Relaxed structures: YSc2GaN4

In YSc2GaN4, one Sc atom in 8 (site 2 of 2) was replaced by Mg or Ti. All runs used one cell of 32 atoms, in which the atoms and the lattice relaxed.

YSc2GaN4 (Pm), relaxed in r2SCAN:
{"group": "Pm", "cell": {"a": 4.859, "b": 3.584, "c": 6.408, "beta": 90.13}, "sites": [["Ga", "1a", 0.5152, 0, 0.3283], ["N", "1a", 0.1095, 0, 0.335], ["N", "1a", 0.5875, 0, 0.0297], ["N", "1b", 0.0587, 0.5, 0.8318], ["N", "1b", 0.5903, 0.5, 0.4725], ["Sc", "1a", 0.0332, 0, 0.0163], ["Sc", "1b", 0.0344, 0.5, 0.4901], ["Y", "1b", 0.544, 0.5, 0.8297]]}

YSc2GaN4 (Pm), relaxed in r2SCAN+rVV10:
{"group": "Pm", "cell": {"a": 4.819, "b": 3.579, "c": 6.414, "beta": 90.13}, "sites": [["Ga", "1a", 0.5171, 0, 0.3284], ["N", "1a", 0.1068, 0, 0.3348], ["N", "1a", 0.5846, 0, 0.0298], ["N", "1b", 0.0583, 0.5, 0.8316], ["N", "1b", 0.5875, 0.5, 0.4726], ["Sc", "1a", 0.036, 0, 0.0166], ["Sc", "1b", 0.0367, 0.5, 0.4902], ["Y", "1b", 0.5458, 0.5, 0.8293]]}

Mg substituting for Sc (site 2 of 2) in YSc2GaN4 (Pm), 1 in 8, spin-polarized, relaxed in r2SCAN:
32
Lattice="-4.7752 0 -6.4402 4.7828 0 -6.4488 -4.779 -7.186 0.0043" pbc="T T T"
Ga -2.322 -3.622 -10.769
N -4.295 -7.174 -10.714
N -1.897 -5.39 -9.882
N -1.994 -1.801 -9.841
Mg -4.657 -5.39 -9.735
Sc 0.208 -1.775 -9.73
Y -2.174 -5.39 -7.596
Y -6.889 -5.39 -7.55
N -4.503 -5.39 -7.48
N 0.293 -5.39 -7.531
N -4.499 -1.792 -7.512
Y -2.145 -1.798 -7.536
N 0.28 -1.801 -7.516
Y 2.634 -1.795 -7.54
Sc -9.351 -7.164 -6.308
N -2.01 -7.169 -6.265
Sc -4.572 -3.591 -6.323
N -2.01 -3.61 -6.265
Sc 0.207 -3.615 -6.317
N -2.014 -0.001 -6.25
Sc 0.207 -0.002 -6.327
N -6.793 -3.592 -6.246
Ga -7.105 -7.157 -4.32
Ga -2.282 -7.184 -4.336
N -4.275 -3.572 -4.282
Ga -2.282 -3.595 -4.336
N 0.48 -3.605 -4.274
N 0.504 -0.021 -4.286
N -2.075 -5.39 -3.41
N -1.998 -1.792 -3.396
Sc -4.512 -5.39 -3.287
Sc 0.205 -1.818 -3.286

Mg substituting for Sc (site 2 of 2) in YSc2GaN4 (Pm), 1 in 8, spin-polarized, relaxed in PBEsol:
32
Lattice="-4.6863 0 -6.4525 4.6908 0 -6.4589 -4.6886 -7.1763 0.0032" pbc="T T T"
Ga -2.254 -3.613 -10.791
N 0.431 -0.003 -10.748
N -1.913 -5.382 -9.882
N -1.982 -1.802 -9.844
Mg -4.519 -5.382 -9.749
Sc 0.219 -1.782 -9.749
Y -6.75 -5.382 -7.578
Y -2.125 -5.382 -7.607
Y -2.098 -1.795 -7.555
Y 2.59 -1.793 -7.558
N -4.417 -5.382 -7.466
N 0.279 -5.382 -7.548
N -4.418 -1.789 -7.525
N 0.271 -1.799 -7.528
Sc -9.156 -7.156 -6.324
N -6.692 -7.175 -6.272
N -1.996 -7.164 -6.288
N -6.692 -3.59 -6.272
Sc -4.467 -3.584 -6.325
N -1.996 -3.6 -6.288
Sc 0.222 -3.608 -6.33
Sc 0.222 -0.004 -6.328
Ga -6.945 -7.152 -4.332
Ga -2.195 -7.167 -4.342
N -4.223 -3.572 -4.29
Ga -2.195 -3.597 -4.342
N 0.429 -3.586 -4.292
N 0.465 -0.016 -4.294
N -2.041 -5.382 -3.407
N -1.985 -1.786 -3.389
Sc -4.429 -5.382 -3.298
Sc 0.217 -1.807 -3.293

Mg substituting for Sc (site 2 of 2) in YSc2GaN4 (Pm), 1 in 8, spin-polarized, relaxed in r2SCAN+rVV10:
32
Lattice="-4.7507 0 -6.438 4.7588 0 -6.4469 -4.7548 -7.1693 0.0045" pbc="T T T"
Ga -2.307 -3.612 -10.765
N -4.286 -7.157 -10.711
N -1.897 -5.377 -9.88
N -1.992 -1.799 -9.836
Mg -4.624 -5.377 -9.728
Sc 0.214 -1.772 -9.725
Y -6.851 -5.377 -7.55
Y -2.159 -5.377 -7.597
N -4.479 -5.377 -7.48
N 0.291 -5.377 -7.532
N -4.475 -1.787 -7.51
Y -2.131 -1.793 -7.535
N 0.279 -1.797 -7.514
Y 2.624 -1.791 -7.54
N -2.008 -7.152 -6.263
Sc -9.296 -7.147 -6.305
Sc -4.54 -3.583 -6.32
N -2.008 -3.602 -6.263
Sc 0.214 -3.607 -6.314
Sc 0.215 -0.002 -6.324
N -6.767 -3.585 -6.243
N -2.012 0 -6.247
Ga -2.258 -7.167 -4.334
Ga -7.066 -7.142 -4.318
N -4.26 -3.565 -4.28
Ga -2.258 -3.587 -4.334
N 0.464 -3.597 -4.273
N 0.495 -0.019 -4.285
N -2.066 -5.377 -3.409
N -1.996 -1.786 -3.394
Sc -4.485 -5.377 -3.285
Sc 0.21 -1.813 -3.283

Ti substituting for Sc (site 2 of 2) in YSc2GaN4 (Pm), 1 in 8, relaxed in r2SCAN:
32
Lattice="-4.7681 0 -6.4029 4.8013 0 -6.4315 -4.7847 -7.1489 0.0143" pbc="T T T"
Ga -2.263 -3.612 -10.703
N -4.292 -7.025 -10.59
N -1.896 -5.362 -9.821
N -1.978 -1.812 -9.8
Ti -4.673 -5.362 -9.663
Sc 0.228 -1.768 -9.666
N -4.517 -5.362 -7.637
Y -2.132 -5.362 -7.551
Y -6.921 -5.362 -7.495
N 0.292 -5.362 -7.508
N -4.498 -1.778 -7.476
Y -2.125 -1.784 -7.491
N 0.287 -1.796 -7.491
Y 2.66 -1.791 -7.505
Sc -9.345 -7.121 -6.269
Sc -4.555 -7.146 -6.32
Sc -4.555 -3.578 -6.32
Sc 0.224 -3.602 -6.297
N -6.803 -7.135 -6.187
N -2.006 -7.134 -6.225
N -6.803 -3.588 -6.187
N -2.006 -3.59 -6.225
Ga -7.065 -7.111 -4.272
N -4.277 -3.558 -4.26
Ga -2.301 -3.537 -4.318
N 0.508 -0.017 -4.274
Ga 2.484 -0.038 -4.332
N 0.477 -3.698 -4.187
N -1.895 -5.362 -3.41
N -1.995 -1.762 -3.383
Sc -4.572 -5.362 -3.261
Sc 0.211 -1.807 -3.249

Ti substituting for Sc (site 2 of 2) in YSc2GaN4 (Pm), 1 in 8, relaxed in PBEsol:
32
Lattice="-4.6991 0 -6.3975 4.7301 0 -6.4248 -4.7146 -7.1227 0.0137" pbc="T T T"
Ga -2.204 -3.59 -10.696
N -4.252 -7.004 -10.585
N -1.903 -5.342 -9.798
N -1.969 -1.801 -9.779
Ti -4.576 -5.342 -9.65
Sc 0.24 -1.76 -9.655
N -4.449 -5.342 -7.63
Y -6.817 -5.342 -7.499
Y -2.094 -5.342 -7.542
N 0.283 -5.342 -7.503
N -4.432 -1.773 -7.471
Y -2.088 -1.779 -7.487
N 0.282 -1.788 -7.485
Y 2.626 -1.783 -7.501
Sc -9.192 -7.097 -6.262
Sc -4.476 -7.119 -6.315
Sc -4.476 -3.565 -6.315
Sc 0.237 -3.587 -6.289
N -6.719 -7.108 -6.193
N -1.99 -7.108 -6.223
N -6.719 -3.576 -6.193
N -1.99 -3.576 -6.223
Ga -6.934 -7.094 -4.271
N -4.247 -3.546 -4.259
Ga -2.25 -3.532 -4.309
N 0.468 -0.015 -4.273
Ga 2.464 -0.03 -4.323
N 0.447 -3.68 -4.188
N -1.879 -5.342 -3.398
N -1.985 -1.761 -3.368
Sc -4.501 -5.342 -3.256
Sc 0.225 -1.802 -3.244

Ti substituting for Sc (site 2 of 2) in YSc2GaN4 (Pm), 1 in 8, relaxed in r2SCAN+rVV10:
32
Lattice="-4.7394 0 -6.4036 4.773 0 -6.4327 -4.7562 -7.1335 0.0145" pbc="T T T"
Ga -2.239 -3.601 -10.705
N -4.274 -7.012 -10.593
N -1.9 -5.35 -9.819
N -1.976 -1.806 -9.8
Ti -4.632 -5.35 -9.663
Sc 0.236 -1.764 -9.668
N -4.488 -5.35 -7.638
Y -2.114 -5.35 -7.552
Y -6.876 -5.35 -7.5
N 0.291 -5.35 -7.512
N -4.469 -1.775 -7.479
Y -2.107 -1.781 -7.494
N 0.287 -1.792 -7.494
Y 2.649 -1.786 -7.508
Sc -9.278 -7.107 -6.267
Sc -4.518 -7.129 -6.319
Sc -4.518 -3.571 -6.319
Sc 0.235 -3.593 -6.296
N -6.775 -7.12 -6.188
N -2.002 -7.118 -6.224
N -6.775 -3.581 -6.188
N -2.002 -3.582 -6.224
Ga -7.012 -7.099 -4.272
N -4.264 -3.551 -4.262
Ga -2.281 -3.533 -4.316
N 0.492 -0.016 -4.276
Ga 2.475 -0.034 -4.331
N 0.465 -3.688 -4.19
N -1.893 -5.35 -3.41
N -1.993 -1.76 -3.382
Sc -4.541 -5.35 -3.26
Sc 0.219 -1.803 -3.25
